Relaxed structures: CaTiPb2O6

Biaxial strain was applied to CaTiPb2O6 in the (001) plane. Positive strain is tensile. Indices refer to the conventional cell of the ordered crystal (P4mm). The atoms and the rest of the lattice relaxed, so that the only stress is the imposed one.

CaTiPb2O6 (P4mm), unstable to distortion according to a learned potential, relaxed in PBEsol (GPAW):
{"group": "P4mm", "cell": {"a": 3.88, "c": 9.264}, "sites": [["Ca", "1b", 0.5, 0.5, 0.2938], ["O", "1a", 0, 0, 0.2159], ["O", "1a", 0, 0, 0.754], ["O", "2c", 0, 0.5, 0.4397], ["O", "2c", 0, 0.5, 0.988], ["Pb", "1a", 0, 0, 0.5315], ["Pb", "1b", 0.5, 0.5, 0.8204], ["Ti", "1a", 0, 0, 0.0289]]}

CaTiPb2O6 (P4mm), -0.75% biaxial strain in the (001) plane, relaxed in r2SCAN (VASP):
{"group": "P4mm", "cell": {"a": 3.876, "c": 9.419}, "sites": [["Ca", "1b", 0.5, 0.5, 0.2947], ["O", "1a", 0, 0, 0.2139], ["O", "1a", 0, 0, 0.7518], ["O", "2c", 0, 0.5, 0.4413], ["O", "2c", 0, 0.5, 0.9873], ["Pb", "1a", 0, 0, 0.5325], ["Pb", "1b", 0.5, 0.5, 0.8202], ["Ti", "1a", 0, 0, 0.0298]]}

CaTiPb2O6 (P4mm), -0.75% biaxial strain in the (001) plane, relaxed in PBEsol (GPAW):
{"group": "P4mm", "cell": {"a": 3.851, "c": 9.43}, "sites": [["Ca", "1b", 0.5, 0.5, 0.2962], ["O", "1a", 0, 0, 0.2146], ["O", "1a", 0, 0, 0.7513], ["O", "2c", 0, 0.5, 0.44], ["O", "2c", 0, 0.5, 0.9867], ["Pb", "1a", 0, 0, 0.5331], ["Pb", "1b", 0.5, 0.5, 0.8208], ["Ti", "1a", 0, 0, 0.0308]]}

CaTiPb2O6 (P4mm), +0.75% biaxial strain in the (001) plane, relaxed in r2SCAN (VASP):
{"group": "P4mm", "cell": {"a": 3.935, "c": 9.068}, "sites": [["Ca", "1b", 0.5, 0.5, 0.2892], ["O", "1a", 0, 0, 0.2171], ["O", "1a", 0, 0, 0.7575], ["O", "2c", 0, 0.5, 0.441], ["O", "2c", 0, 0.5, 0.9902], ["Pb", "1a", 0, 0, 0.5287], ["Pb", "1b", 0.5, 0.5, 0.8193], ["Ti", "1a", 0, 0, 0.0259]]}

CaTiPb2O6 (P4mm), +0.75% biaxial strain in the (001) plane, relaxed in PBEsol (GPAW):
{"group": "P4mm", "cell": {"a": 3.909, "c": 9.09}, "sites": [["Ca", "1b", 0.5, 0.5, 0.2912], ["O", "1a", 0, 0, 0.2175], ["O", "1a", 0, 0, 0.7567], ["O", "2c", 0, 0.5, 0.4394], ["O", "2c", 0, 0.5, 0.9896], ["Pb", "1a", 0, 0, 0.5295], ["Pb", "1b", 0.5, 0.5, 0.8201], ["Ti", "1a", 0, 0, 0.027]]}

CaTiPb2O6 (P4mm), +1.5% biaxial strain in the (001) plane, relaxed in r2SCAN (VASP):
{"group": "P4mm", "cell": {"a": 3.964, "c": 8.901}, "sites": [["Ca", "1b", 0.5, 0.5, 0.2864], ["O", "1a", 0, 0, 0.219], ["O", "1a", 0, 0, 0.7598], ["O", "2c", 0, 0.5, 0.4409], ["O", "2c", 0, 0.5, 0.992], ["Pb", "1a", 0, 0, 0.526], ["Pb", "1b", 0.5, 0.5, 0.8188], ["Ti", "1a", 0, 0, 0.0241]]}

CaTiPb2O6 (P4mm), +1.5% biaxial strain in the (001) plane, relaxed in PBEsol (GPAW):
{"group": "P4mm", "cell": {"a": 3.938, "c": 8.925}, "sites": [["Ca", "1b", 0.5, 0.5, 0.2885], ["O", "1a", 0, 0, 0.2194], ["O", "1a", 0, 0, 0.7591], ["O", "2c", 0, 0.5, 0.4391], ["O", "2c", 0, 0.5, 0.9914], ["Pb", "1a", 0, 0, 0.5271], ["Pb", "1b", 0.5, 0.5, 0.8198], ["Ti", "1a", 0, 0, 0.0252]]}

CaTiPb2O6 (P4mm), +1.5% biaxial strain in the (001) plane, other dimensions held, relaxed in r2SCAN (VASP):
{"group": "P4mm", "cell": {"a": 3.964, "c": 9.243}, "sites": [["Ca", "1b", 0.5, 0.5, 0.2949], ["O", "1a", 0, 0, 0.2134], ["O", "1a", 0, 0, 0.7536], ["O", "2c", 0, 0.5, 0.4414], ["O", "2c", 0, 0.5, 0.9886], ["Pb", "1a", 0, 0, 0.5294], ["Pb", "1b", 0.5, 0.5, 0.8225], ["Ti", "1a", 0, 0, 0.0262]]}

CaTiPb2O6 (P4mm), +1.5% biaxial strain in the (001) plane, other dimensions held, relaxed in PBEsol (GPAW):
{"group": "P4mm", "cell": {"a": 3.938, "c": 9.262}, "sites": [["Ca", "1b", 0.5, 0.5, 0.2967], ["O", "1a", 0, 0, 0.2139], ["O", "1a", 0, 0, 0.7527], ["O", "2c", 0, 0.5, 0.4399], ["O", "2c", 0, 0.5, 0.9882], ["Pb", "1a", 0, 0, 0.5301], ["Pb", "1b", 0.5, 0.5, 0.8233], ["Ti", "1a", 0, 0, 0.0272]]}
